Relaxed structures: Cr3Pd2

The outermost plane of Cr on both faces of a (110) film of Cr3Pd2 was replaced by V, Fe or Ta. The film has 20 atoms in its cell. They relaxed, at the in-plane lattice that an earlier step gave it.

A (110) film of Cr3Pd2, about 8 Å thick, relaxed in PBEsol:
20
Lattice="3.8903 0 0 -1.9452 8.347 0 0 0 18.8686" pbc="T T F"
Cr 1.945 0 6.501
Pd 1.945 3.087 6.502
Pd 0 5.26 6.502
Cr 0 1.32 6.732
Cr 1.945 7.027 6.732
Cr 1.945 1.394 8.351
Pd 0 3.184 8.443
Pd 1.945 5.163 8.443
Cr 0 6.953 8.351
Cr 0 0 8.489
Cr 1.945 0 10.379
Pd 1.945 3.184 10.425
Pd 0 5.163 10.425
Cr 0 1.394 10.518
Cr 1.945 6.953 10.518
Cr 1.945 1.32 12.137
Cr 0 7.027 12.137
Cr 0 0 12.368
Pd 0 3.087 12.367
Pd 1.945 5.26 12.367

A (110) film of Cr3Pd2, about 8 Å thick, relaxed in r2SCAN:
20
Lattice="3.8903 0 0 -1.9452 8.347 0 0 0 18.8686" pbc="T T F"
Pd 1.945 3.084 6.435
Pd 0 5.263 6.435
Cr 1.945 0 6.475
Cr 0 1.322 6.709
Cr 1.945 7.025 6.709
Cr 1.945 1.388 8.306
Cr 0 6.959 8.306
Pd 0 3.176 8.43
Pd 1.945 5.171 8.43
Cr 0 0 8.477
Cr 1.945 0 10.391
Pd 1.945 3.176 10.438
Pd 0 5.171 10.438
Cr 0 1.388 10.562
Cr 1.945 6.959 10.562
Cr 1.945 1.322 12.16
Cr 0 7.025 12.16
Cr 0 0 12.394
Pd 0 3.084 12.433
Pd 1.945 5.263 12.433

A (110) film of Cr3Pd2, about 8 Å thick, with V for the outermost Cr, relaxed in PBEsol:
20
Lattice="3.8903 0 0 -1.9452 8.347 0 0 0 18.8668" pbc="T T F"
V 1.945 0 6.423
Pd 1.945 3.085 6.499
Pd 0 5.262 6.499
Cr 0 1.337 6.746
Cr 1.945 7.01 6.746
Cr 1.945 1.414 8.389
Pd 0 3.193 8.444
Pd 1.945 5.154 8.444
Cr 0 6.933 8.389
Cr 0 0 8.483
Cr 1.945 0 10.384
Pd 1.945 3.193 10.423
Pd 0 5.154 10.423
Cr 0 1.414 10.478
Cr 1.945 6.933 10.478
Cr 1.945 1.337 12.121
Cr 0 7.01 12.121
V 0 0 12.444
Pd 0 3.085 12.367
Pd 1.945 5.262 12.367

A (110) film of Cr3Pd2, about 8 Å thick, with V for the outermost Cr, relaxed in r2SCAN:
20
Lattice="3.8903 0 0 -1.9452 8.347 0 0 0 18.8668" pbc="T T F"
V 1.945 0 6.394
Pd 1.945 3.088 6.436
Pd 0 5.259 6.436
Cr 0 1.344 6.719
Cr 1.945 7.003 6.719
Cr 1.945 1.407 8.338
Cr 0 6.94 8.338
Pd 0 3.184 8.434
Pd 1.945 5.163 8.434
Cr 0 0 8.468
Cr 1.945 0 10.399
Pd 1.945 3.184 10.432
Pd 0 5.163 10.432
Cr 0 1.407 10.529
Cr 1.945 6.94 10.529
Cr 1.945 1.344 12.148
Cr 0 7.003 12.148
Pd 0 3.088 12.431
Pd 1.945 5.259 12.431
V 0 0 12.472

A (110) film of Cr3Pd2, about 8 Å thick, with Fe for the outermost Cr, spin-polarized, relaxed in PBEsol (doubtful):
20
Lattice="3.8903 0 0 -1.9452 8.347 0 0 0 18.8668" pbc="T T F"
Fe 1.945 0 6.513
Pd 1.945 3.083 6.522
Pd 0 5.264 6.522
Cr 0 1.383 6.624
Cr 1.945 6.964 6.624
Pd 0 3.186 8.441
Pd 1.945 5.161 8.441
Cr 0 0 8.452
Cr 1.945 1.406 8.478
Cr 0 6.941 8.478
Cr 1.945 0 10.415
Cr 0 1.406 10.389
Pd 1.945 3.186 10.426
Pd 0 5.161 10.426
Cr 1.945 6.941 10.389
Cr 1.945 1.383 12.243
Cr 0 6.964 12.243
Pd 0 3.083 12.344
Pd 1.945 5.264 12.344
Fe 0 0 12.353

A (110) film of Cr3Pd2, about 8 Å thick, with Fe for the outermost Cr, spin-polarized, relaxed in r2SCAN (doubtful):
20
Lattice="3.8903 0 0 -1.9452 8.347 0 0 0 18.8668" pbc="T T F"
Cr 0 1.504 6.022
Cr 1.945 6.843 6.022
Fe 1.945 0 6.405
Pd 1.945 3.203 6.381
Pd 0 5.144 6.381
Cr 0 0 8.331
Cr 1.945 1.487 8.362
Pd 0 3.179 8.388
Pd 1.945 5.168 8.388
Cr 0 6.86 8.362
Cr 1.945 0 10.536
Cr 0 1.487 10.504
Pd 1.945 3.179 10.478
Pd 0 5.168 10.478
Cr 1.945 6.86 10.504
Fe 0 0 12.462
Pd 0 3.203 12.485
Pd 1.945 5.144 12.485
Cr 1.945 1.504 12.844
Cr 0 6.843 12.844

A (110) film of Cr3Pd2, about 8 Å thick, with Ta for the outermost Cr, spin-polarized, relaxed in PBEsol:
20
Lattice="3.8903 0 0 -1.9452 8.347 0 0 0 18.8668" pbc="T T F"
Ta 1.945 0 6.226
Pd 1.945 3.094 6.491
Pd 0 5.253 6.491
Cr 0 1.419 6.768
Cr 1.945 6.928 6.768
Pd 0 3.217 8.449
Pd 1.945 5.13 8.449
Cr 0 0 8.466
Cr 1.945 1.441 8.451
Cr 0 6.906 8.451
Cr 1.945 0 10.401
Cr 0 1.441 10.416
Pd 1.945 3.217 10.417
Pd 0 5.13 10.417
Cr 1.945 6.906 10.416
Cr 1.945 1.419 12.098
Cr 0 6.928 12.098
Pd 0 3.094 12.376
Pd 1.945 5.253 12.376
Ta 0 0 12.64

A (110) film of Cr3Pd2, about 8 Å thick, with Ta for the outermost Cr, spin-polarized, relaxed in r2SCAN (doubtful):
20
Lattice="3.8903 0 0 -1.9452 8.347 0 0 0 18.8668" pbc="T T F"
Ta 1.945 0 5.973
Pd 1.945 3.217 6.324
Pd 0 5.13 6.324
Cr 0 1.609 6.379
Cr 1.945 6.738 6.379
Cr 1.945 1.437 8.309
Cr 0 6.91 8.309
Cr 0 0 8.374
Pd 0 3.192 8.421
Pd 1.945 5.155 8.421
Pd 1.945 3.192 10.446
Pd 0 5.155 10.446
Cr 1.945 0 10.493
Cr 0 1.437 10.557
Cr 1.945 6.91 10.557
Cr 1.945 1.609 12.488
Pd 0 3.217 12.542
Pd 1.945 5.13 12.542
Cr 0 6.738 12.488
Ta 0 0 12.894
